Crystal record: Pt2Ge3Si (Aem2)

Pt2Ge3Si was modelled from Ni2Ge3Si (Aem2; itself made from NiGe2 by substitution) by replacing Ni by Pt.

The geometry is from r2SCAN (VASP, 500 eV cutoff) under symmetry constraints. Values from PBEsol (VASP) and the machine-learned potential PET-OMat-S follow a separate relaxation.

Computing times, on virtual CPUs of a shared Intel Xeon server
Method | k-points | One run
r2SCAN (VASP) | 6×6×6 | not given
r2SCAN (GPAW) | 6×6×6 | 7.1 min on 8 CPUs
PBEsol (VASP) | 6×6×6 | not given
MS-B86bl (VASP) | 6×6×6 | not given
PET-OMat-S | n/a | under 1 s on 1 CPU
One run is the wall time to compute the 12-atom cell from scratch, at fixed geometry with those k-points, plus any analysis of its bands, orbitals and charges, which differs between methods.

A machine-learned potential finds that this structure, once disturbed, distorts and gains at least 66 meV per atom. The density of states is a broadened average over interpolated bands, and can be 20% or more from the value at the Fermi level itself.

The crystal is orthorhombic, Aem2 (No. 39), with a = 5.924 Å, b = 11.648 Å, c = 5.929 Å. Its sites are Si 4c (0.094, 1/4, 0.095); Pt 8d (0.241, 0.1336, 0.755); Ge 4c (0.390, 1/4, 0.388), 4a (0, 0, 0.008), 4b (1/2, 0, 0.000).

At 0 K, PET-OMat-S finds it unstable against strain.

Method | Formation energy (eV/atom) | Volume per atom (Å³) | Density of states within 0.4 eV of E_F (states/eV per atom)
r2SCAN | −0.253 | 17.04 | 0.28
PBEsol | −0.355 | 16.86 | 0.29
PET-OMat-S | −0.293 | 17.51 | n/a

It has no band gap in r2SCAN.